Relaxed structures: Pb3O4

In Pb3O4, one Pb atom in 12 (6-fold site) was replaced by Ag or Cd. All runs used one cell of 28 atoms, in which the atoms and the lattice relaxed.

Ag substituting for Pb (6-fold site) in Pb3O4 (P42/mbc), 1 in 12, relaxed in r2SCAN:
28
Lattice="0.0611 0.0609 6.6763 8.7462 0.0562 0.0795 0.0562 8.735 0.0794" pbc="T T T"
O 1.093 0.758 0.113
Pb 5.865 1.195 0.16
O 5.616 3.576 0.172
O 7.425 1.399 1.744
Pb 4.372 4.45 1.744
O 5.815 6.069 1.681
O 1.584 7.234 1.744
Ag 0.164 8.651 1.744
O 2.75 3.009 1.806
Pb 7.627 2.962 3.327
O 5.246 3.205 3.315
Pb 3.072 1.475 3.388
O 8.07 7.722 3.375
O 3.579 5.57 3.477
Pb 1.294 5.841 3.453
Pb 5.783 7.396 3.471
O 0.875 1.546 3.729
O 6.141 5.744 4.927
Pb 8.72 0.168 5.082
O 7.17 1.716 5.082
Pb 4.54 4.342 5.081
O 1.565 7.316 5.081
O 3.136 2.742 5.236
O 7.344 8.001 6.435
Pb 1.486 3.106 6.692
O 3.313 5.304 6.686
Pb 3.037 7.588 6.712
Pb 7.409 5.803 6.774

Ag substituting for Pb (6-fold site) in Pb3O4 (P42/mbc), 1 in 12, relaxed in r2SCAN+rVV10:
28
Lattice="0.0358 0.0352 6.6316 8.6172 0.0489 0.0469 0.0488 8.6299 0.0461" pbc="T T T"
O 1.102 0.746 0.115
Pb 5.734 1.174 0.139
Pb 7.26 5.662 0.111
O 5.576 3.556 0.18
O 5.657 6.069 1.615
O 7.312 1.371 1.699
Pb 4.269 4.416 1.7
O 1.577 7.115 1.7
Ag 0.161 8.531 1.699
O 2.619 3.024 1.784
O 5.13 3.109 3.22
Pb 3.031 1.423 3.288
Pb 7.51 2.946 3.26
O 7.931 7.59 3.282
Pb 1.233 5.728 3.405
O 3.523 5.505 3.465
Pb 5.65 7.298 3.476
O 0.848 1.555 3.723
O 6.13 5.573 4.819
Pb 8.558 0.155 5.016
O 7.012 1.704 5.015
Pb 4.492 4.229 5.016
O 1.511 7.206 5.017
O 3.15 2.588 5.212
O 7.156 7.88 6.307
Pb 1.424 3.063 6.555
O 3.214 5.196 6.567
Pb 2.996 7.487 6.622

Cd substituting for Pb (6-fold site) in Pb3O4 (P42/mbc), 1 in 12, spin-polarized, relaxed in r2SCAN:
{"group": "C222", "cell": {"a": 12.357, "b": 12.451, "c": 6.714}, "sites": [["Cd", "2d", 0, 0, 0.5], ["O", "4e", 0.1714, 0.5, 0], ["O", "4f", 0.1741, 0.5, 0.5], ["O", "4g", 0, 0.1774, 0], ["O", "4h", 0, 0.1784, 0.5], ["O", "8l", 0.0146, 0.385, 0.2506], ["O", "8l", 0.1179, 0.0314, 0.7661], ["Pb", "2a", 0, 0, 0], ["Pb", "2b", 0, 0.5, 0], ["Pb", "2c", 0, 0.5, 0.5], ["Pb", "8l", 0.0959, 0.2356, 0.7456], ["Pb", "8l", 0.2484, 0.4092, 0.2481]]}

Cd substituting for Pb (6-fold site) in Pb3O4 (P42/mbc), 1 in 12, spin-polarized, relaxed in PBEsol (doubtful):
{"group": "C222", "cell": {"a": 12.266, "b": 12.333, "c": 6.757}, "sites": [["Cd", "2d", 0, 0, 0.5], ["O", "4e", 0.173, 0.5, 0], ["O", "4f", 0.1756, 0.5, 0.5], ["O", "4g", 0, 0.178, 0], ["O", "4h", 0, 0.1777, 0.5], ["O", "8l", 0.0178, 0.3843, 0.2509], ["O", "8l", 0.1185, 0.0318, 0.765], ["Pb", "2a", 0, 0, 0], ["Pb", "2b", 0, 0.5, 0], ["Pb", "2c", 0, 0.5, 0.5], ["Pb", "8l", 0.0972, 0.2344, 0.7453], ["Pb", "8l", 0.247, 0.4076, 0.2483]]}

Cd substituting for Pb (6-fold site) in Pb3O4 (P42/mbc), 1 in 12, spin-polarized, relaxed in r2SCAN+rVV10:
{"group": "C222", "cell": {"a": 12.202, "b": 12.32, "c": 6.684}, "sites": [["Cd", "2d", 0, 0, 0.5], ["O", "4e", 0.1728, 0.5, 0], ["O", "4f", 0.1755, 0.5, 0.5], ["O", "4g", 0, 0.1786, 0], ["O", "4h", 0, 0.1794, 0.5], ["O", "8l", 0.0168, 0.384, 0.2506], ["O", "8l", 0.1189, 0.0326, 0.7656], ["Pb", "2a", 0, 0, 0], ["Pb", "2b", 0, 0.5, 0], ["Pb", "2c", 0, 0.5, 0.5], ["Pb", "8l", 0.0984, 0.236, 0.7455], ["Pb", "8l", 0.2486, 0.4063, 0.2483]]}
